Relaxed structures from a DFT study of W on Ta's site in LiTaO3 (R3c)

They can include metastable forms and reference structures, such as a clean host or a free molecule. Learned potentials proposed many of the starting structures, and made any amorphous part.

A periodic cell (Li16O48Ta15W, charge +1), relaxed in r2SCAN:
80
Lattice="5.1374 -8.8982 0 -5.1374 -8.8982 0 -5.1374 -2.9661 -9.201" pbc="T T T"
Li -2.585 -16.313 -9.16
Li -5.124 -11.881 -9.158
Li 0.001 -11.854 -9.187
Li -2.554 -7.4 -9.16
Ta -5.138 -14.832 -8.486
Ta -7.702 -10.389 -8.484
Ta -2.564 -10.379 -8.485
Ta -5.143 -5.933 -8.484
O -4.214 -19.524 -7.489
O -4.127 -16.145 -7.519
O -6.781 -15.044 -7.524
O -1.64 -15.026 -7.511
O -4.498 -13.296 -7.525
O -6.708 -11.703 -7.512
O -1.526 -11.686 -7.492
O -4.202 -10.593 -7.519
O -7.065 -8.852 -7.525
O -1.917 -8.857 -7.516
O -4.134 -7.245 -7.518
O -4.52 -4.383 -7.486
Li -2.568 -13.353 -6.886
Li -5.135 -8.899 -6.857
Li 0.009 -8.892 -6.877
Li -2.571 -4.461 -6.891
Ta -2.564 -16.319 -6.186
Ta -5.136 -11.864 -6.185
W 0.001 -11.866 -6.181
Ta -2.57 -7.421 -6.187
O -0.61 -10.392 -5.255
O -3.579 -17.64 -5.228
O -3.186 -14.769 -5.223
O -6.154 -13.177 -5.217
O -0.964 -13.132 -5.25
O -3.486 -12.077 -5.219
O -5.775 -10.331 -5.227
O -3.568 -8.737 -5.222
O -6.06 -7.622 -5.219
O -0.92 -7.643 -5.218
O -3.203 -5.873 -5.23
O -3.559 -3.167 -5.244
Li -5.131 -14.829 -4.594
Li 0.005 -14.844 -4.562
Li 2.576 -10.363 -4.556
Li -2.587 -10.37 -4.545
Ta -2.609 -13.348 -3.864
Ta -5.138 -8.899 -3.882
Ta 0.021 -8.864 -3.863
Ta -2.547 -4.486 -3.864
O -1.645 -18.006 -2.922
O -1.558 -14.657 -2.94
O -4.225 -13.549 -2.903
O 0.925 -13.55 -2.933
O -1.917 -11.817 -2.936
O -4.128 -10.22 -2.922
O 1.004 -10.222 -2.933
O -1.637 -9.118 -2.942
O -4.491 -7.365 -2.924
O 0.659 -7.361 -2.907
O -1.563 -5.785 -2.902
O -1.935 -2.919 -2.943
Li -2.542 -16.313 -2.267
Li 0.002 -11.864 -2.263
Li -2.579 -7.435 -2.268
Li -0.009 -2.945 -2.269
Ta 0.002 -14.828 -1.588
Ta -2.565 -10.389 -1.585
Ta 2.567 -10.387 -1.586
Ta 0.002 -5.934 -1.545
O -1.002 -16.15 -0.624
O -0.64 -13.297 -0.629
O -3.573 -11.696 -0.61
O 1.568 -11.705 -0.625
O -0.921 -10.587 -0.623
O 1.938 -8.852 -0.614
O -3.203 -8.849 -0.626
O -0.992 -7.263 -0.604
O -3.497 -6.146 -0.609
O 1.651 -6.128 -0.602
O -0.651 -4.403 -0.607
O -0.923 -1.691 -0.618

A periodic cell (Li16O48Ta15W, charge -1, atomic moments summing to 1.9 μB), relaxed in r2SCAN:
80
Lattice="5.1374 -8.8982 0 -5.1374 -8.8982 0 -5.1374 -2.9661 -9.201" pbc="T T T"
Li -5.13 -11.853 -9.188
Li 0.007 -11.871 -9.167
Li -7.687 -7.412 -9.165
Li -2.57 -7.411 -9.175
Ta -5.138 -14.832 -8.48
Ta -7.701 -10.391 -8.497
Ta -2.571 -10.373 -8.484
Ta -5.125 -5.945 -8.501
O -4.2 -19.51 -7.524
O -4.146 -16.156 -7.513
O -6.786 -15.028 -7.523
O -1.661 -15.045 -7.526
O -4.481 -13.302 -7.52
O -6.7 -11.709 -7.518
O -1.573 -11.656 -7.484
O -4.221 -10.585 -7.525
O -7.068 -8.852 -7.508
O -1.901 -8.841 -7.523
O -4.122 -7.288 -7.523
O -4.512 -4.474 -7.501
Li -2.538 -13.343 -6.887
Li -5.141 -8.899 -6.878
Li -2.585 -4.448 -6.857
Li 0.01 -8.923 -6.849
Ta -2.553 -16.311 -6.196
Ta -5.138 -11.866 -6.185
W 0.029 -11.879 -6.239
Ta -2.576 -7.424 -6.192
O -3.558 -17.613 -5.207
O -3.216 -14.776 -5.223
O -6.128 -13.189 -5.22
O -1.022 -13.146 -5.184
O -3.503 -12.059 -5.21
O -5.782 -10.327 -5.225
O -3.565 -8.748 -5.215
O -6.048 -7.61 -5.217
O -0.925 -7.609 -5.217
O -3.208 -5.896 -5.222
O -3.465 -3.18 -5.205
O -0.617 -10.317 -5.139
Li 0.014 -14.806 -4.595
Li -2.547 -10.392 -4.566
Li 2.555 -10.362 -4.564
Li 0.008 -5.939 -4.555
Ta -2.546 -13.352 -3.909
Ta -5.137 -8.898 -3.883
Ta -0.029 -8.936 -3.925
Ta -2.586 -4.42 -3.907
O -1.64 -17.994 -2.915
O -1.563 -14.676 -2.917
O 0.918 -13.554 -2.922
O -4.216 -13.546 -2.918
O -1.944 -11.82 -2.893
O -4.146 -10.219 -2.91
O 1.019 -10.205 -2.888
O -1.671 -9.095 -2.901
O -4.486 -7.368 -2.918
O 0.641 -7.371 -2.908
O -1.571 -5.764 -2.927
O -1.905 -2.911 -2.913
Li -0.003 -11.856 -2.293
Li -2.555 -7.404 -2.275
Li 2.547 -7.42 -2.283
Li 0.01 -2.97 -2.274
Ta 0 -14.833 -1.585
Ta -2.556 -10.379 -1.594
Ta 2.567 -10.391 -1.589
Ta 0.005 -5.942 -1.621
O -0.991 -16.155 -0.615
O -0.642 -13.295 -0.626
O -3.567 -11.702 -0.608
O 1.568 -11.709 -0.614
O -0.917 -10.581 -0.613
O -3.225 -8.851 -0.62
O 1.947 -8.854 -0.602
O -1.009 -7.26 -0.617
O -3.495 -6.131 -0.612
O 1.649 -6.135 -0.616
O -0.655 -4.424 -0.621
O -0.917 -1.691 -0.618

A periodic cell (Li16O48Ta15W, charge -3), relaxed in r2SCAN:
80
Lattice="5.1374 -8.8982 0 -5.1374 -8.8982 0 -5.1374 -2.9661 -9.201" pbc="T T T"
Li -7.676 -7.394 -9.173
Li -2.58 -7.411 -9.183
Li -5.122 -2.97 -9.157
Ta -5.134 -14.851 -8.521
Ta -7.704 -10.396 -8.528
Ta -2.56 -10.379 -8.529
Ta -5.123 -5.941 -8.535
O -4.207 -19.507 -7.533
O -4.156 -16.175 -7.522
O -6.799 -15.014 -7.524
O -1.682 -15.039 -7.538
O -4.506 -13.325 -7.491
O -6.71 -11.717 -7.524
O -1.564 -11.677 -7.492
O -4.231 -10.587 -7.527
O -7.072 -8.864 -7.491
O -1.92 -8.87 -7.488
O -4.126 -7.305 -7.539
O -4.558 -4.482 -7.465
Li -2.542 -13.349 -6.897
Li -5.133 -8.895 -6.907
Li 0.008 -8.931 -6.853
Li -2.603 -4.435 -6.863
W 0.025 -11.873 -6.268
Ta -2.544 -16.307 -6.229
Ta -5.121 -11.858 -6.225
Ta -2.563 -7.407 -6.227
O -3.47 -3.197 -5.253
O -3.551 -17.608 -5.2
O -3.229 -14.78 -5.231
O -6.13 -13.178 -5.206
O -1.011 -13.112 -5.158
O -3.494 -12.046 -5.218
O -5.805 -10.337 -5.212
O -0.593 -10.334 -5.157
O -3.564 -8.734 -5.196
O -6.044 -7.598 -5.224
O -0.915 -7.598 -5.236
O -3.236 -5.91 -5.208
Li 0.009 -14.795 -4.604
Li -2.532 -10.381 -4.575
Li 2.535 -10.365 -4.589
Li 0.001 -5.92 -4.562
Ta -0.025 -8.917 -3.953
Ta -2.541 -13.366 -3.942
Ta -5.132 -8.915 -3.921
Ta -2.574 -4.432 -3.945
O -1.646 -17.977 -2.911
O -1.566 -14.688 -2.925
O -4.232 -13.537 -2.926
O 0.904 -13.54 -2.926
O -1.962 -11.838 -2.872
O -4.155 -10.232 -2.917
O 1.015 -10.222 -2.913
O -1.681 -9.096 -2.925
O -4.502 -7.386 -2.894
O 0.644 -7.385 -2.886
O -1.573 -5.796 -2.949
O -1.93 -2.935 -2.887
Li -0.001 -11.848 -2.315
Li -2.551 -7.414 -2.292
Li 2.541 -7.413 -2.286
Li 0 -2.972 -2.272
Ta 0.008 -5.93 -1.65
Ta 0.022 -14.827 -1.628
Ta -2.546 -10.377 -1.627
Ta 2.578 -10.385 -1.629
O -0.984 -16.133 -0.593
O -0.661 -13.307 -0.617
O -3.553 -11.684 -0.584
O 1.568 -11.693 -0.592
O -0.909 -10.574 -0.624
O -3.23 -8.851 -0.625
O 1.932 -8.865 -0.588
O -0.998 -7.257 -0.613
O -3.483 -6.115 -0.623
O 1.662 -6.134 -0.635
O -0.662 -4.433 -0.616
O -0.904 -1.685 -0.638
Li 0.009 -8.878 -0.002

A periodic cell (Li16O48Ta15W, charge -3, atomic moments summing to 3.6 μB), relaxed in r2SCAN:
80
Lattice="5.1374 -8.8982 0 -5.1374 -8.8982 0 -5.1374 -2.9661 -9.201" pbc="T T T"
Li -5.13 -11.846 -9.181
Li -7.684 -7.397 -9.184
Li -2.569 -7.421 -9.176
Li 0.001 -11.847 -9.146
Ta -5.125 -14.851 -8.511
Ta -7.697 -10.379 -8.505
Ta -2.566 -10.394 -8.517
Ta -5.127 -5.937 -8.512
O -4.156 -19.479 -7.512
O -4.142 -16.176 -7.516
O -6.797 -15.016 -7.515
O -1.667 -15.036 -7.521
O -4.503 -13.322 -7.487
O -6.704 -11.717 -7.523
O -1.609 -11.684 -7.525
O -4.242 -10.573 -7.517
O -1.928 -8.862 -7.49
O -7.044 -8.841 -7.509
O -4.131 -7.282 -7.524
O -4.528 -4.465 -7.495
Li -2.542 -13.336 -6.874
Li -5.123 -8.894 -6.891
Li -0.002 -8.937 -6.861
Li -2.595 -4.42 -6.838
W 0 -11.867 -6.267
Ta -2.553 -16.311 -6.205
Ta -5.119 -11.856 -6.218
Ta -2.553 -7.406 -6.22
O -3.55 -17.623 -5.207
O -3.237 -14.798 -5.216
O -6.116 -13.181 -5.193
O -1.044 -13.193 -5.158
O -3.501 -12.053 -5.199
O -5.805 -10.331 -5.213
O -0.615 -10.312 -5.153
O -3.561 -8.73 -5.193
O -6.051 -7.599 -5.216
O -0.906 -7.599 -5.219
O -3.225 -5.907 -5.205
O -3.45 -3.196 -5.164
Li 0.021 -14.796 -4.573
Li -2.543 -10.384 -4.583
Li 2.547 -10.379 -4.583
Li -0.002 -5.912 -4.545
Ta -2.519 -13.359 -3.933
Ta -5.126 -8.916 -3.914
Ta -0.024 -8.928 -3.936
Ta -2.575 -4.412 -3.947
O -1.649 -17.986 -2.912
O -1.577 -14.699 -2.901
O 0.914 -13.557 -2.9
O -4.227 -13.547 -2.922
O -1.936 -11.822 -2.888
O -4.142 -10.236 -2.91
O 1.01 -10.213 -2.9
O -1.671 -9.092 -2.905
O -4.505 -7.394 -2.884
O 0.66 -7.387 -2.9
O -1.561 -5.798 -2.928
O -1.916 -2.936 -2.864
Li 0.016 -11.863 -2.31
Li -2.556 -7.396 -2.281
Li 2.556 -7.412 -2.262
Li 0.005 -2.984 -2.28
Ta 0.019 -14.827 -1.616
Ta -2.555 -10.377 -1.606
Ta 2.588 -10.373 -1.621
Ta 0.003 -5.93 -1.646
O -0.986 -16.145 -0.594
O -0.66 -13.303 -0.608
O -3.559 -11.701 -0.599
O 1.571 -11.685 -0.588
O -0.92 -10.575 -0.616
O -3.226 -8.856 -0.615
O 1.911 -8.853 -0.604
O -0.989 -7.264 -0.619
O -3.474 -6.124 -0.612
O 1.647 -6.118 -0.627
O -0.658 -4.419 -0.615
O -0.903 -1.679 -0.619

A periodic cell (Li16O48Ta15W, charge -2, atomic moments summing to 2.7 μB), relaxed in r2SCAN:
80
Lattice="5.1374 -8.8982 0 -5.1374 -8.8982 0 -5.1374 -2.9661 -9.201" pbc="T T T"
Li -5.135 -11.844 -9.191
Li -7.682 -7.414 -9.171
Li -2.577 -7.42 -9.182
Li 0.006 -11.861 -9.146
Ta -5.139 -14.83 -8.481
Ta -7.698 -10.382 -8.505
Ta -2.578 -10.377 -8.493
Ta -5.128 -5.941 -8.51
O -4.154 -19.481 -7.512
O -4.15 -16.159 -7.516
O -6.786 -15.019 -7.519
O -1.666 -15.036 -7.522
O -4.474 -13.304 -7.519
O -6.696 -11.718 -7.52
O -1.61 -11.66 -7.515
O -4.235 -10.582 -7.515
O -7.054 -8.838 -7.514
O -1.903 -8.84 -7.524
O -4.121 -7.284 -7.52
O -4.534 -4.464 -7.496
Li -2.532 -13.333 -6.865
Li -5.139 -8.894 -6.89
Li 0.01 -8.929 -6.858
Li -2.606 -4.427 -6.84
W 0.002 -11.867 -6.266
Ta -2.551 -16.308 -6.201
Ta -5.142 -11.86 -6.192
Ta -2.576 -7.425 -6.193
O -3.552 -17.618 -5.208
O -3.237 -14.795 -5.218
O -6.121 -13.199 -5.221
O -1.048 -13.188 -5.157
O -3.519 -12.056 -5.199
O -5.794 -10.326 -5.22
O -0.612 -10.316 -5.15
O -3.564 -8.754 -5.216
O -6.045 -7.607 -5.214
O -0.921 -7.605 -5.223
O -3.208 -5.908 -5.217
O -3.45 -3.208 -5.159
Li 0.018 -14.795 -4.581
Li -2.54 -10.403 -4.574
Li 2.539 -10.379 -4.583
Li -0.002 -5.93 -4.536
Ta -2.519 -13.364 -3.93
Ta -5.137 -8.897 -3.883
Ta -0.027 -8.931 -3.933
Ta -2.584 -4.398 -3.922
O -1.64 -17.988 -2.912
O -1.565 -14.7 -2.896
O 0.926 -13.564 -2.901
O -4.224 -13.548 -2.921
O -1.946 -11.819 -2.892
O -4.15 -10.22 -2.909
O 1.021 -10.213 -2.895
O -1.669 -9.093 -2.904
O -4.478 -7.378 -2.915
O 0.652 -7.383 -2.905
O -1.565 -5.784 -2.932
O -1.89 -2.911 -2.895
Li 0 -11.862 -2.313
Li -2.542 -7.392 -2.273
Li 2.542 -7.412 -2.267
Li 0.019 -2.981 -2.272
Ta 0 -14.832 -1.589
Ta -2.552 -10.375 -1.603
Ta 2.565 -10.392 -1.593
Ta 0.003 -5.926 -1.645
O -0.982 -16.162 -0.618
O -0.646 -13.297 -0.618
O -3.562 -11.695 -0.6
O 1.57 -11.709 -0.611
O -0.913 -10.582 -0.614
O -3.226 -8.854 -0.618
O 1.933 -8.854 -0.612
O -0.992 -7.259 -0.622
O -3.489 -6.126 -0.615
O 1.651 -6.128 -0.627
O -0.656 -4.418 -0.616
O -0.918 -1.68 -0.619

A periodic cell (Li16O48Ta15W, atomic moments summing to 0.9 μB), relaxed in r2SCAN:
80
Lattice="5.1374 -8.8982 0 -5.1374 -8.8982 0 -5.1374 -2.9661 -9.201" pbc="T T T"
Li -2.565 -16.317 -9.157
Li -5.126 -11.87 -9.17
Li -2.557 -7.402 -9.172
Li -5.124 -2.972 -9.179
Ta -5.134 -14.834 -8.483
Ta -7.701 -10.384 -8.494
Ta -2.558 -10.381 -8.479
Ta -5.136 -5.948 -8.492
O -4.203 -19.491 -7.518
O -4.136 -16.155 -7.518
O -6.783 -15.041 -7.526
O -1.661 -15.043 -7.524
O -4.488 -13.303 -7.52
O -6.704 -11.705 -7.516
O -1.52 -11.684 -7.488
O -4.199 -10.597 -7.518
O -1.912 -8.853 -7.516
O -7.06 -8.849 -7.515
O -4.126 -7.269 -7.525
O -4.534 -4.441 -7.484
Li -2.545 -13.355 -6.875
Li -5.136 -8.905 -6.865
Li 0.014 -8.897 -6.853
Li -2.58 -4.459 -6.897
Ta -2.554 -16.318 -6.193
Ta -5.14 -11.87 -6.184
W 0.036 -11.854 -6.214
Ta -2.57 -7.423 -6.185
O -3.568 -17.628 -5.214
O -3.206 -14.779 -5.223
O -6.155 -13.185 -5.218
O -1.012 -13.137 -5.183
O -3.507 -12.074 -5.206
O -5.778 -10.329 -5.228
O -0.646 -10.332 -5.207
O -3.567 -8.741 -5.219
O -6.051 -7.616 -5.217
O -0.925 -7.618 -5.216
O -3.208 -5.876 -5.233
O -3.547 -3.172 -5.243
Li -5.115 -14.832 -4.576
Li -0.001 -14.808 -4.591
Li 2.576 -10.358 -4.557
Li -2.573 -10.391 -4.546
Ta -2.55 -13.353 -3.9
Ta -5.134 -8.897 -3.881
Ta -0.01 -8.923 -3.906
Ta -2.558 -4.484 -3.871
O -1.644 -18.007 -2.923
O -1.556 -14.679 -2.923
O -4.217 -13.565 -2.911
O 0.922 -13.555 -2.929
O -1.945 -11.823 -2.892
O -4.136 -10.221 -2.916
O 1.01 -10.225 -2.924
O -1.657 -9.11 -2.915
O -4.482 -7.372 -2.918
O 0.632 -7.38 -2.912
O -1.574 -5.782 -2.906
O -1.931 -2.922 -2.944
Li -0.005 -11.867 -2.278
Li -2.565 -7.435 -2.257
Li 2.571 -7.427 -2.285
Li 0.009 -2.968 -2.284
Ta 0.003 -14.838 -1.586
Ta -2.557 -10.383 -1.588
Ta 2.568 -10.393 -1.585
Ta 0.026 -5.946 -1.586
O -0.991 -16.16 -0.615
O -0.639 -13.301 -0.627
O -3.574 -11.694 -0.598
O 1.569 -11.711 -0.623
O -0.916 -10.587 -0.616
O 1.945 -8.859 -0.61
O -3.213 -8.848 -0.622
O -0.993 -7.261 -0.609
O -3.488 -6.136 -0.617
O 1.664 -6.143 -0.606
O -0.648 -4.421 -0.615
O -0.92 -1.699 -0.624

A periodic cell (Li38O114Ta37W, charge +1), relaxed in r2SCAN:
190
Lattice="7.706 10.3812 4.6005 12.8434 -1.483 -4.6005 -5.1374 11.8642 -4.6005" pbc="T T T"
Li 7.704 10.386 -9.185
O 8.322 8.966 -7.494
O 6.174 10.556 -7.496
O 8.622 11.621 -7.496
Li 5.129 8.896 -6.887
Li 10.271 8.884 -6.888
Li 7.714 13.352 -6.881
Ta 10.276 5.929 -6.178
Ta 2.566 10.379 -6.178
W 7.706 10.38 -6.19
Ta 10.275 14.832 -6.178
O 6.751 9.109 -5.258
O 9.284 10.191 -5.258
O 7.082 11.845 -5.261
O 12.197 3.016 -5.218
O 9.273 4.613 -5.214
O 6.792 5.724 -5.217
O 11.92 5.73 -5.215
O 4.516 7.476 -5.224
O 9.63 7.48 -5.233
O 1.571 9.058 -5.214
O 11.819 9.071 -5.221
O -0.919 10.176 -5.216
O 4.23 10.168 -5.23
O 1.928 11.91 -5.217
O 12.197 11.92 -5.217
O 4.13 13.501 -5.215
O 9.258 13.497 -5.233
O 6.785 14.598 -5.223
O 11.918 14.622 -5.216
O 9.628 16.358 -5.216
O 11.841 17.953 -5.215
Li 10.274 2.967 -4.563
Li 2.571 7.41 -4.566
Li 7.718 7.397 -4.558
Li 12.845 7.418 -4.565
Li 0.003 11.863 -4.562
Li 10.28 11.887 -4.554
Li 7.702 16.312 -4.566
Li 12.842 16.31 -4.563
Li 5.113 11.863 -4.55
Ta 10.271 0.009 -3.885
Ta 7.706 4.443 -3.874
Ta 12.833 4.448 -3.871
Ta 0.003 8.905 -3.871
Ta 5.095 8.898 -3.859
Ta 10.293 8.862 -3.858
Ta -2.56 13.343 -3.885
Ta 2.561 13.348 -3.874
Ta 7.726 13.382 -3.858
Ta 12.846 13.35 -3.874
Ta 10.277 17.788 -3.871
Ta 15.404 17.789 -3.885
O 8.636 -0.212 -2.915
O 5.776 1.53 -2.92
O 10.926 1.526 -2.913
O 3.568 3.127 -2.914
O 8.71 3.12 -2.915
O 13.843 3.129 -2.917
O 6.057 4.241 -2.916
O 11.192 4.238 -2.913
O 3.21 5.987 -2.923
O 8.35 5.979 -2.921
O 13.483 5.979 -2.915
O 1.002 7.579 -2.913
O 6.147 7.587 -2.941
O 11.267 7.562 -2.908
O -1.645 8.692 -2.919
O 3.481 8.706 -2.91
O 8.619 8.695 -2.939
O 13.759 8.687 -2.922
O 0.641 10.434 -2.914
O 5.788 10.434 -2.94
O 10.905 10.43 -2.942
O 16.056 10.428 -2.917
O -1.575 12.02 -2.911
O 3.569 12.025 -2.92
O 8.71 12.016 -2.939
O 13.847 12.025 -2.914
O 0.914 13.142 -2.916
O 6.063 13.129 -2.943
O 11.196 13.143 -2.921
O 16.335 13.137 -2.919
O -1.935 14.873 -2.916
O 3.211 14.88 -2.917
O 8.366 14.878 -2.911
O 13.491 14.884 -2.918
O 1.003 16.479 -2.917
O 6.146 16.472 -2.92
O 11.282 16.473 -2.911
O 16.414 16.485 -2.913
O 3.49 17.592 -2.916
O 8.629 17.587 -2.915
O 13.764 17.601 -2.912
O 10.917 19.324 -2.919
Li 7.702 1.477 -2.262
Li -0.004 5.931 -2.261
Li 5.136 5.936 -2.269
Li 10.268 5.918 -2.25
Li 15.412 5.929 -2.261
Li 2.559 10.391 -2.25
Li 7.705 10.38 -2.265
Li 12.838 10.377 -2.268
Li -0.004 14.834 -2.262
Li 5.14 14.826 -2.269
Li 10.287 14.831 -2.25
Li 15.416 14.829 -2.262
Li 7.706 19.28 -2.261
Ta -0.003 2.967 -1.578
Ta 5.137 2.968 -1.578
Ta 10.266 2.96 -1.575
Ta 2.556 7.401 -1.563
Ta 7.705 7.416 -1.579
Ta 12.86 7.409 -1.563
Ta 17.98 7.41 -1.578
Ta -0.002 11.872 -1.574
Ta 5.139 11.861 -1.578
Ta 10.272 11.861 -1.579
Ta 15.408 11.861 -1.578
Ta 2.571 16.31 -1.578
Ta 7.7 16.329 -1.563
Ta 12.851 16.308 -1.575
Ta 5.14 20.763 -1.578
O 1.921 0.048 -0.617
O 4.13 1.644 -0.61
O 1.636 2.754 -0.607
O 6.781 2.758 -0.617
O 4.492 4.496 -0.617
O 9.635 4.492 -0.614
O 1.564 6.086 -0.612
O 6.698 6.097 -0.626
O 11.843 6.094 -0.614
O 4.213 7.21 -0.62
O 9.351 7.207 -0.622
O 14.497 7.21 -0.613
O 1.925 8.944 -0.616
O 7.062 8.948 -0.625
O 12.2 8.943 -0.621
O 17.347 8.94 -0.608
O 4.135 10.544 -0.621
O 9.271 10.54 -0.622
O 14.412 10.54 -0.615
O 19.549 10.539 -0.616
O 1.64 11.657 -0.613
O 6.787 11.657 -0.624
O 11.92 11.651 -0.627
O 17.061 11.653 -0.611
O 4.501 13.398 -0.628
O 9.633 13.394 -0.623
O 14.771 13.394 -0.618
O 1.566 14.994 -0.616
O 6.706 14.992 -0.619
O 11.844 14.997 -0.612
O 4.216 16.109 -0.616
O 9.351 16.108 -0.616
O 1.928 17.848 -0.611
O 7.058 17.849 -0.614
O 4.136 19.452 -0.605
O 1.649 20.559 -0.615
Li 2.566 4.443 0.041
Li 7.704 4.451 0.036
Li 5.137 8.898 0.037
Li 10.274 8.896 0.038
Li 15.418 8.897 0.042
Li 2.572 13.346 0.036
Li 7.707 13.346 0.037
Li 12.842 13.343 0.036
Li 5.134 17.801 0.042
Ta 5.136 5.932 0.723
Ta 10.273 5.932 0.727
Ta 2.568 10.379 0.727
Ta 7.704 10.38 0.725
Ta 12.841 10.38 0.723
Ta 5.136 14.829 0.723
Ta 10.272 14.829 0.726
O 3.488 5.722 1.683
O 5.78 7.463 1.682
O 10.917 7.461 1.685
O 3.568 9.06 1.688
O 8.71 9.06 1.682
O 13.849 9.06 1.685
O 6.058 10.172 1.68
O 11.195 10.175 1.683
O 8.347 11.914 1.679
O 6.139 13.508 1.684
O 8.628 14.625 1.685
O 5.778 16.364 1.682
Li 7.706 7.417 2.335
Li 5.138 11.86 2.335
Li 10.269 11.863 2.335

A periodic cell (Li38O114Ta37W, charge -1, atomic moments summing to 1.9 μB), relaxed in r2SCAN:
190
Lattice="7.706 10.3812 4.6005 12.8434 -1.483 -4.6005 -5.1374 11.8642 -4.6005" pbc="T T T"
Li 7.715 10.372 -9.176
O 8.351 8.888 -7.514
O 6.138 10.579 -7.491
O 8.635 11.634 -7.532
Li 5.163 8.9 -6.877
Li 10.261 8.9 -6.852
Li 7.703 13.32 -6.848
Ta 10.27 5.929 -6.184
Ta 2.569 10.379 -6.183
W 7.729 10.366 -6.235
Ta 10.272 14.827 -6.178
O 12.202 3.011 -5.225
O 9.271 4.602 -5.221
O 6.784 5.729 -5.228
O 11.924 5.721 -5.228
O 4.49 7.461 -5.227
O 9.632 7.451 -5.219
O 1.566 9.059 -5.226
O 6.683 9.087 -5.199
O 11.846 9.057 -5.225
O -0.923 10.173 -5.229
O 4.203 10.181 -5.214
O 9.366 10.178 -5.198
O 1.922 11.916 -5.23
O 12.197 11.909 -5.228
O 4.138 13.508 -5.226
O 9.282 13.522 -5.209
O 6.781 14.643 -5.219
O 11.928 14.626 -5.227
O 9.634 16.369 -5.23
O 11.842 17.958 -5.225
O 7.077 11.934 -5.143
Li 10.278 2.968 -4.563
Li 2.573 7.42 -4.563
Li 7.71 7.434 -4.593
Li 12.834 7.414 -4.565
Li 0.001 11.857 -4.568
Li 5.156 11.854 -4.571
Li 10.26 11.874 -4.559
Li 7.713 16.307 -4.558
Li 12.842 16.315 -4.566
Ta 10.272 0 -3.879
Ta 7.705 4.452 -3.884
Ta 12.851 4.451 -3.887
Ta -0.008 8.879 -3.893
Ta 5.164 8.897 -3.899
Ta 10.258 8.932 -3.901
Ta -2.566 13.349 -3.887
Ta 2.571 13.343 -3.885
Ta 7.665 13.302 -3.909
Ta 12.841 13.343 -3.885
Ta 10.266 17.804 -3.887
Ta 15.426 17.783 -3.884
O 8.62 -0.202 -2.929
O 5.787 1.533 -2.922
O 10.923 1.542 -2.926
O 3.574 3.125 -2.921
O 8.704 3.128 -2.924
O 13.845 3.122 -2.922
O 6.056 4.245 -2.925
O 11.197 4.248 -2.93
O 3.217 5.977 -2.92
O 8.352 5.98 -2.926
O 13.491 5.981 -2.927
O 1 7.571 -2.923
O 6.14 7.567 -2.918
O 11.282 7.587 -2.926
O -1.654 8.689 -2.927
O 3.486 8.688 -2.926
O 8.622 8.693 -2.925
O 13.766 8.697 -2.921
O 0.638 10.424 -2.932
O 5.767 10.426 -2.899
O 10.933 10.436 -2.906
O 16.055 10.43 -2.919
O -1.567 12.024 -2.924
O 3.563 12.023 -2.918
O 8.718 12.042 -2.892
O 13.847 12.023 -2.925
O 0.919 13.142 -2.93
O 11.201 13.145 -2.92
O 16.329 13.144 -2.92
O 6.035 13.158 -2.892
O -1.923 14.882 -2.922
O 3.215 14.876 -2.931
O 8.343 14.894 -2.919
O 13.488 14.873 -2.927
O 16.422 16.441 -2.929
O 1.001 16.466 -2.93
O 6.129 16.479 -2.917
O 11.271 16.476 -2.927
O 3.486 17.588 -2.929
O 8.626 17.6 -2.925
O 13.759 17.582 -2.931
O 10.926 19.333 -2.928
Li 7.706 1.484 -2.266
Li 0.003 5.93 -2.265
Li 5.137 5.931 -2.265
Li 10.278 5.942 -2.279
Li 15.41 5.933 -2.265
Li 2.568 10.372 -2.274
Li 7.704 10.389 -2.29
Li 12.845 10.383 -2.261
Li -0.002 14.827 -2.268
Li 5.131 14.834 -2.256
Li 10.261 14.828 -2.277
Li 15.408 14.824 -2.266
Li 7.702 19.275 -2.266
Ta -0.001 2.964 -1.583
Ta 5.14 2.964 -1.584
Ta 10.279 2.969 -1.586
Ta 2.58 7.428 -1.593
Ta 7.706 7.415 -1.586
Ta 12.825 7.42 -1.595
Ta 17.985 7.412 -1.581
Ta 0.002 11.857 -1.588
Ta 5.138 11.868 -1.581
Ta 10.273 11.862 -1.583
Ta 15.414 11.866 -1.58
Ta 2.566 16.308 -1.584
Ta 7.72 16.279 -1.603
Ta 12.842 16.317 -1.591
Ta 5.137 20.758 -1.587
O 1.924 0.043 -0.631
O 4.138 1.638 -0.627
O 1.65 2.759 -0.624
O 6.787 2.762 -0.626
O 4.493 4.498 -0.626
O 9.625 4.503 -0.631
O 1.569 6.097 -0.626
O 6.705 6.091 -0.624
O 11.84 6.089 -0.625
O 4.219 7.211 -0.622
O 9.353 7.212 -0.626
O 14.486 7.21 -0.628
O 1.921 8.948 -0.622
O 7.062 8.946 -0.623
O 12.199 8.95 -0.62
O 17.343 8.946 -0.619
O 4.13 10.543 -0.614
O 9.275 10.54 -0.615
O 14.412 10.541 -0.622
O 19.551 10.538 -0.619
O 1.648 11.659 -0.625
O 6.783 11.659 -0.616
O 11.93 11.663 -0.616
O 17.06 11.669 -0.624
O 4.481 13.393 -0.608
O 9.638 13.396 -0.612
O 14.763 13.398 -0.625
O 1.567 14.981 -0.628
O 6.701 14.988 -0.613
O 11.842 14.991 -0.624
O 4.216 16.101 -0.627
O 9.359 16.11 -0.616
O 1.911 17.829 -0.637
O 7.071 17.839 -0.631
O 4.136 19.427 -0.632
O 1.65 20.552 -0.626
Li 7.706 4.448 0.032
Li 2.57 4.453 0.033
Li 5.136 8.9 0.032
Li 10.275 8.896 0.031
Li 15.41 8.896 0.03
Li 2.565 13.344 0.039
Li 7.71 13.346 0.032
Li 12.843 13.349 0.034
Li 5.147 17.783 0.027
Ta 5.136 5.93 0.717
Ta 10.272 5.929 0.715
Ta 2.57 10.38 0.718
Ta 7.705 10.379 0.716
Ta 12.841 10.384 0.717
Ta 5.136 14.827 0.72
Ta 10.277 14.831 0.717
O 3.491 5.73 1.674
O 5.784 7.463 1.674
O 10.919 7.466 1.667
O 3.571 9.058 1.679
O 8.704 9.054 1.677
O 13.842 9.058 1.677
O 6.058 10.176 1.677
O 11.194 10.176 1.676
O 8.352 11.909 1.678
O 6.139 13.502 1.681
O 8.627 14.621 1.678
O 5.789 16.353 1.679
Li 7.703 7.408 2.333
Li 5.135 11.862 2.337
Li 10.276 11.863 2.331
